Relaxed structures: CsLiSnCl6

Films of CsLiSnCl6 with (11-20) faces were cut to different thicknesses. Each has the bulk's composition, and bare surfaces. The in-plane lattice was held at the bulk's, and all atoms relaxed.

CsLiSnCl6 (P312), relaxed in PBEsol (VASP):
{"group": "P312", "cell": {"a": 6.501, "c": 7.718}, "sites": [["Cl", "6l", 0.3737, 0.0114, 0.6829], ["Cs", "1a", 0, 0, 0], ["Li", "1d", "1/3", "2/3", 0.5], ["Sn", "1f", "2/3", "1/3", 0.5]]}

CsLiSnCl6 (P312), relaxed in r2SCAN (VASP):
{"group": "P312", "cell": {"a": 6.514, "c": 7.87}, "sites": [["Cl", "6l", 0.3727, 0.0129, 0.6794], ["Cs", "1a", 0, 0, 0], ["Li", "1d", "1/3", "2/3", 0.5], ["Sn", "1f", "2/3", "1/3", 0.5]]}

The (11-20) surface of CsLiSnCl6 (P312), 6.5 Å film, relaxed in HSE06 (VASP):
18
Lattice="7.8188 0 0 0 11.4262 0 0 0 18.7596" pbc="T T F"
Cl 5.636 9.929 5.718
Cl 4.049 7.493 7.635
Cl 3.018 10.941 7.796
Cs 6.802 5.089 8.025
Sn 5.138 9.67 7.993
Cl 3.351 3.629 8.344
Cl 7.227 8.556 8.546
Cl 6.175 0.414 8.618
Li 4.043 1.411 8.794
Li 3.775 7.124 9.966
Cl 1.644 6.127 10.141
Cl 0.592 2.842 10.214
Cl 4.468 9.342 10.416
Cs 1.017 10.802 10.734
Sn 2.681 3.957 10.766
Cl 4.801 5.228 10.964
Cl 3.77 1.779 11.125
Cl 2.182 4.216 13.041

The (11-20) surface of CsLiSnCl6 (P312), 6.5 Å film, relaxed in PBEsol (VASP):
18
Lattice="7.7191 0 0 0 11.2589 0 0 0 18.7596" pbc="T T F"
Cl 5.635 9.748 5.727
Cl 3.992 7.346 7.655
Cl 2.981 10.805 7.756
Sn 5.096 9.525 8.002
Cs 6.664 5.017 8.096
Cl 3.328 3.621 8.336
Cl 6.154 0.435 8.616
Cl 7.168 8.388 8.609
Li 4.018 1.41 8.782
Li 3.701 7.039 9.978
Cl 1.565 6.064 10.143
Cl 0.552 2.758 10.151
Cl 4.391 9.25 10.424
Cs 1.055 10.646 10.663
Sn 2.623 3.896 10.758
Cl 4.738 5.176 11.004
Cl 3.727 1.716 11.105
Cl 2.084 4.118 13.032

The (11-20) surface of CsLiSnCl6 (P312), 6.5 Å film, relaxed in r2SCAN (VASP):
18
Lattice="7.8702 0 0 0 11.2833 0 0 0 18.7596" pbc="T T F"
Cl 5.689 9.817 5.715
Cl 4.095 7.368 7.642
Cl 3.042 10.803 7.786
Cs 6.832 4.987 8.034
Sn 5.186 9.555 7.996
Cl 3.351 3.604 8.333
Cl 7.283 8.435 8.544
Cl 6.223 0.453 8.62
Li 4.069 1.395 8.789
Li 3.801 7.037 9.971
Cl 1.647 6.094 10.14
Cl 0.587 2.793 10.216
Cl 4.519 9.246 10.427
Cs 1.038 10.628 10.725
Sn 2.684 3.913 10.764
Cl 4.828 5.162 10.974
Cl 3.775 1.726 11.117
Cl 2.182 4.175 13.044

The (11-20) surface of CsLiSnCl6 (P312), 9.8 Å film, relaxed in HSE06 (VASP):
27
Lattice="7.8188 0 0 0 11.4262 0 0 0 22.0101" pbc="T T F"
Cl 3.25 8.291 6.025
Cl 6.083 3.374 6.431
Cl 4.943 11.291 6.888
Cs 0.24 5.584 7.501
Li 4.801 2.266 7.782
Sn 3.415 9.721 7.838
Cl 1.773 11.388 8.005
Cl 2.902 3.616 8.789
Cl 1.974 8.267 9.247
Cl 5.122 9.07 9.395
Cl 5.47 2.012 10.176
Cl 5.437 5.513 10.333
Sn 3.909 3.714 11.005
Li 3.909 7.394 11.005
Cs 0 10.929 11.005
Cl 2.382 5.513 11.677
Cl 2.349 2.012 11.834
Cl 2.697 9.07 12.615
Cl 5.845 8.267 12.763
Cl 4.917 3.616 13.221
Cl 6.046 11.388 14.005
Li 3.018 2.266 14.228
Sn 4.404 9.721 14.172
Cs 7.579 5.584 14.509
Cl 2.875 11.291 15.122
Cl 1.736 3.374 15.579
Cl 4.569 8.291 15.985

The (11-20) surface of CsLiSnCl6 (P312), 9.8 Å film, relaxed in PBEsol (VASP):
27
Lattice="7.7191 0 0 0 11.2589 0 0 0 22.0101" pbc="T T F"
Cl 3.123 8.176 6.053
Cl 6.066 3.26 6.478
Cl 4.927 11.13 6.887
Cs 0.18 5.496 7.645
Li 4.713 2.187 7.802
Sn 3.373 9.599 7.873
Cl 1.792 0.068 8.11
Cl 2.855 3.571 8.78
Cl 1.922 8.16 9.298
Cl 5.092 8.918 9.422
Cl 5.417 1.941 10.173
Cl 5.399 5.451 10.342
Sn 3.86 3.646 11.005
Li 3.86 7.321 11.005
Cs 0 10.744 11.005
Cl 2.321 5.451 11.668
Cl 2.302 1.941 11.837
Cl 2.627 8.918 12.588
Cl 5.797 8.16 12.712
Cl 4.864 3.571 13.23
Cl 5.928 0.068 13.9
Sn 4.346 9.599 14.137
Li 3.006 2.187 14.208
Cs 7.539 5.496 14.365
Cl 2.792 11.13 15.123
Cl 1.653 3.26 15.532
Cl 4.596 8.176 15.957

The (11-20) surface of CsLiSnCl6 (P312), 9.8 Å film, relaxed in r2SCAN (VASP):
27
Lattice="7.8702 0 0 0 11.2833 0 0 0 22.0101" pbc="T T F"
Cl 3.226 8.167 6.06
Cl 6.153 3.318 6.466
Cl 4.965 11.166 6.875
Cs 0.239 5.548 7.571
Li 4.817 2.235 7.794
Sn 3.432 9.615 7.865
Cl 1.807 0.022 8.058
Cl 2.924 3.565 8.781
Cl 1.989 8.162 9.292
Cl 5.153 8.964 9.42
Cl 5.49 1.927 10.174
Cl 5.474 5.44 10.327
Sn 3.935 3.64 11.005
Li 3.935 7.309 11.005
Cs 0 10.76 11.005
Cl 2.396 5.44 11.683
Cl 2.38 1.927 11.836
Cl 2.717 8.964 12.59
Cl 5.881 8.162 12.718
Cl 4.946 3.565 13.229
Cl 6.063 0.022 13.952
Sn 4.438 9.615 14.145
Li 3.053 2.235 14.216
Cs 7.631 5.548 14.439
Cl 2.905 11.166 15.135
Cl 1.717 3.318 15.545
Cl 4.644 8.167 15.95

The (11-20) surface of CsLiSnCl6 (P312), 13.0 Å film, relaxed in HSE06 (VASP):
36
Lattice="7.8188 0 0 0 11.4262 0 0 0 25.2606" pbc="T T F"
Cl 4.423 8.193 6.1
Cl 5.364 3.486 6.227
Cl 5.94 11.156 7.208
Cs 7.447 5.564 7.425
Li 4.63 1.895 7.507
Cl 2.684 0.09 7.595
Sn 4.144 9.662 7.865
Cl 2.294 8.431 8.867
Cl 2.039 3.535 9.18
Cl 5.437 9.058 9.76
Cl 5.037 2.079 9.918
Cl 4.871 5.574 9.955
Cs 0.206 0.097 10.392
Sn 3.611 3.772 11.005
Li 3.715 7.476 11.19
Cl 2.269 5.567 12.016
Cl 2.391 2.046 12.254
Cl 2.646 9.443 12.355
Cl 5.173 3.73 12.906
Cl 5.428 7.759 13.006
Cl 5.55 11.28 13.245
Li 4.104 1.763 14.071
Sn 4.208 9.485 14.255
Cs 7.612 5.81 14.869
Cl 2.782 7.792 15.342
Cl 2.948 11.287 15.305
Cl 2.381 3.345 15.501
Cl 5.78 9.248 16.081
Cl 5.525 2.717 16.393
Sn 3.675 3.949 17.395
Cl 5.135 5.803 17.666
Li 3.189 7.608 17.753
Cs 0.371 11.277 17.835
Cl 1.879 5.443 18.053
Cl 2.455 9.199 19.033
Cl 3.395 2.48 19.16

The (11-20) surface of CsLiSnCl6 (P312), 13.0 Å film, relaxed in PBEsol (VASP):
36
Lattice="7.7191 0 0 0 11.2589 0 0 0 25.2606" pbc="T T F"
Cl 4.368 8.021 6.227
Cl 5.202 3.513 6.352
Cl 5.842 11.053 7.291
Li 4.435 1.931 7.635
Cs 7.371 5.421 7.566
Cl 2.573 0.098 7.664
Sn 4.081 9.53 7.965
Cl 2.229 8.291 8.995
Cl 2.044 3.37 9.163
Cl 4.794 5.523 9.944
Cl 5.372 8.951 9.879
Cl 5.054 2.024 9.979
Cs 0.224 0.09 10.404
Sn 3.579 3.702 11.029
Li 3.604 7.387 11.148
Cl 2.168 5.478 11.984
Cl 2.392 1.956 12.283
Cl 2.585 9.361 12.324
Cl 5.134 3.732 12.936
Cl 5.327 7.586 12.977
Cl 5.551 11.107 13.277
Li 4.115 1.758 14.112
Sn 4.141 9.331 14.231
Cs 7.495 5.72 14.856
Cl 2.665 7.653 15.282
Cl 2.925 11.152 15.317
Cl 2.348 3.322 15.381
Cl 5.675 8.999 16.098
Cl 5.49 2.661 16.266
Sn 3.638 3.901 17.296
Cl 5.146 5.728 17.596
Li 3.284 7.56 17.625
Cs 0.348 11.05 17.695
Cl 1.877 5.424 17.97
Cl 2.517 9.142 18.908
Cl 3.351 2.392 19.034

The (11-20) surface of CsLiSnCl6 (P312), 13.0 Å film, relaxed in r2SCAN (VASP):
36
Lattice="7.8702 0 0 0 11.2833 0 0 0 25.2606" pbc="T T F"
Cl 4.506 7.981 6.244
Cl 5.406 3.527 6.372
Cl 5.981 11.024 7.233
Cl 2.707 0.091 7.587
Li 4.628 1.888 7.573
Cs 7.545 5.589 7.573
Sn 4.188 9.539 7.934
Cl 2.313 8.321 8.953
Cl 2.045 3.413 9.19
Cl 4.849 5.51 9.916
Cl 5.456 9 9.87
Cl 5.065 1.991 9.959
Cs 0.24 0.123 10.355
Sn 3.626 3.703 11.02
Li 3.711 7.389 11.16
Cl 2.253 5.495 12.012
Cl 2.436 1.962 12.287
Cl 2.662 9.363 12.351
Cl 5.208 3.721 12.91
Cl 5.434 7.603 12.973
Cl 5.618 11.136 13.248
Li 4.159 1.747 14.1
Sn 4.244 9.345 14.241
Cs 7.63 5.765 14.906
Cl 2.806 7.633 15.301
Cl 3.022 11.152 15.344
Cl 2.414 3.358 15.391
Cl 5.825 9.055 16.071
Cl 5.558 2.679 16.308
Sn 3.682 3.897 17.326
Cl 5.163 5.733 17.673
Li 3.243 7.529 17.688
Cs 0.325 11.23 17.687
Cl 1.889 5.383 18.027
Cl 2.464 9.169 18.889
Cl 3.364 2.339 19.017
